Crystal record: GeCr4O7 (P63)

The starting structure is that of Mn4SiO7 (P63), with Mn replaced by Cr, and Si replaced by Ge.

Method
VASP relaxed the atoms and the lattice in PBE+U, with PBE PAW potentials (O, Cr_pv, Ge_d), a 520 eV cutoff, Gaussian smearing of 0.05 eV, U = 3.7 eV on Cr d and 3×3×5 k-points along the computed cell's own vectors. r2SCAN was run once at that geometry, with no U, from the same starting spins. Its potential for Cr has the 3p shell in the core. The spins are collinear and spin–orbit coupling is left out, so no moment has an orbital part. An atom's moment is the part within a sphere round it, so the atoms' moments needn't add up to the cell's. In a test, such moments on V to Ni lay typically 0.2 to 0.4 μB from measured ordered moments. In a test, a search of spin orders like the one below ended with antiparallel spins for three in four known antiferromagnets, and with parallel ones for seven in eight ferromagnets.

Computing times, on virtual CPUs of a shared server
Method | k-points | Work | Runs | Total CPU time
PBE+U (VASP) | 3×3×5 | 1 cell of 24 atoms, relaxed | 9 | 3.7 h
r2SCAN (VASP) | 3×3×5 | 1 cell of 24 atoms, fixed geometry | 1 | 46 min
A total includes any relaxation, mostly from another method's geometry, and further runs for band edges, spin states, other properties or references, whose cells and meshes can differ.

A machine-learned potential finds that the relaxed structure, once disturbed, distorts and gains about 14 meV per atom or more. In a metal, r2SCAN tends to overstate moments. The PBE+U formation energy is against the pure elements, each relaxed by the same method but with no U on Cr. It includes the fitted corrections of Wang et al. (2021) that the Materials Project uses: −0.687 eV for each O and −1.999 eV for each Cr. In a test on known compounds, such values lay typically 0.05 eV per atom from measured enthalpies, and over 0.18 in one case of ten. It doesn't show whether the crystal is stable against other compounds.

Results
Property | Method and value
Net spin moment of the 24-atom cell | PBE+U gives 0.02 μB, r2SCAN gives 0.01 μB
Formation energy | PBE+U gives −2.050 eV/atom
Volume | PBE+U gives 11.49 Å³ per atom

In PBE+U the state given has antiparallel spins that cancel, and no gap or one of under 0.1 eV. Its spins started with sizes of 4 μB on Cr. The crystal was first relaxed from a start with parallel spins, and two other patterns of signs were then tried at that geometry. The lower lay 23 meV per atom of Cr below the first state, so it was relaxed in its turn and is the one given. The first had parallel spins, with a net moment of 28.00 μB for this cell. An order that wasn't tried may lie lower. The relaxation kept the symmetry of the atoms and their starting spins. Any distortions of under 0.02 Å were then averaged out.

Structure
The crystal is hexagonal (P63). Its 24-atom cell in POSCAR format:
GeCr4O7
1.0
7.9955 0 0
-3.9977 6.9243 0
0 0 4.9811
O Cr Ge
14 8 2
Direct
0.6667 0.3333 0.1993
0.3333 0.6667 0.6993
0.1622 0.9397 0.7352
0.9397 0.7775 0.2352
0.2225 0.1622 0.2352
0.7775 0.8378 0.7352
0.0603 0.2225 0.7352
0.8378 0.0603 0.2352
0.392 0.8873 0.2256
0.8873 0.4953 0.7256
0.5047 0.392 0.7256
0.4953 0.608 0.2256
0.608 0.1127 0.7256
0.1127 0.5047 0.2256
0 0 0.4849
0.7147 0.5989 0.9905
0.4011 0.1158 0.9905
0.8842 0.2853 0.9905
0 0 0.9849
0.1158 0.7147 0.4905
0.5989 0.8842 0.4905
0.2853 0.4011 0.4905
0.3333 0.6667 0.0537
0.6667 0.3333 0.5537

Spin moments in μB, in the same order of atoms:
PBE+U: −0.04 0.04 0.00 0.00 0.00 0.00 0.00 0.00 0.00 0.00 0.00 0.00 0.00 0.00 2.88 3.49 3.49 3.49 −2.88 −3.48 −3.48 −3.48 −0.01 0.01
r2SCAN: −0.02 0.02 0.00 0.00 0.00 0.00 0.00 0.00 0.00 0.00 0.00 0.00 0.00 0.00 2.78 3.42 3.42 3.42 −2.78 −3.42 −3.42 −3.42 −0.01 0.01